Relaxed structures: Na5LiSe6

A uniaxial stress strained Na5LiSe6 along [001]. Positive strain is tensile. Indices refer to the conventional cell of the ordered crystal (Amm2). On the hexagonal axes of the simpler crystal in which Li and Na aren't told apart, [001] is of the type <10-10>. The atoms and the rest of the lattice relaxed, so that the only stress is the imposed one.

Na5LiSe6 (P-62m), -1.6% uniaxial strain along [001], relaxed in PBEsol (VASP):
{"group": "Amm2", "cell": {"a": 5.492, "b": 13.691, "c": 7.723}, "sites": [["Li", "2b", 0.5, 0, 0.3339], ["Na", "2a", 0, 0, 0.6726], ["Na", "4d", 0, 0.1707, 0.1604], ["Na", "4e", 0.5, 0.1669, 0.8362], ["Se", "4c", 0.2756, 0, 0.0158], ["Se", "8f", 0.2754, 0.1589, 0.4922]]}

Na5LiSe6 (P-62m), -0.8% uniaxial strain along [001], relaxed in PBEsol (VASP):
{"group": "Amm2", "cell": {"a": 5.491, "b": 13.642, "c": 7.786}, "sites": [["Li", "2b", 0.5, 0, 0.3338], ["Na", "2a", 0, 0, 0.6734], ["Na", "4d", 0, 0.1706, 0.1617], ["Na", "4e", 0.5, 0.1667, 0.8346], ["Se", "4c", 0.2756, 0, 0.0156], ["Se", "8f", 0.2756, 0.1589, 0.4923]]}

Na5LiSe6 (P-62m), +0.8% uniaxial strain along [001], relaxed in PBEsol (VASP):
{"group": "Amm2", "cell": {"a": 5.487, "b": 13.547, "c": 7.912}, "sites": [["Li", "2b", 0.5, 0, 0.667], ["Na", "2a", 0, 0, 0.3251], ["Na", "4d", 0, 0.1702, 0.8359], ["Na", "4e", 0.5, 0.1666, 0.168], ["Se", "4c", 0.2755, 0, 0.9848], ["Se", "8f", 0.2754, 0.159, 0.5076]]}

Na5LiSe6 (P-62m), +1.6% uniaxial strain along [001], relaxed in PBEsol (VASP):
{"group": "Amm2", "cell": {"a": 5.481, "b": 13.497, "c": 7.975}, "sites": [["Li", "2b", 0.5, 0, 0.6674], ["Na", "2a", 0, 0, 0.3243], ["Na", "4d", 0, 0.1701, 0.8348], ["Na", "4e", 0.5, 0.1665, 0.1693], ["Se", "4c", 0.2751, 0, 0.9849], ["Se", "8f", 0.2749, 0.1591, 0.5076]]}

Na5LiSe6 (P-62m), +1.6% uniaxial strain along [001], other dimensions held, relaxed in PBEsol (VASP):
{"group": "Amm2", "cell": {"a": 5.489, "b": 13.593, "c": 7.975}, "sites": [["Li", "2b", 0.5, 0, 0.6668], ["Na", "2a", 0, 0, 0.3257], ["Na", "4d", 0, 0.1699, 0.8353], ["Na", "4e", 0.5, 0.1666, 0.1684], ["Se", "4c", 0.2756, 0, 0.9851], ["Se", "8f", 0.2755, 0.1592, 0.5075]]}
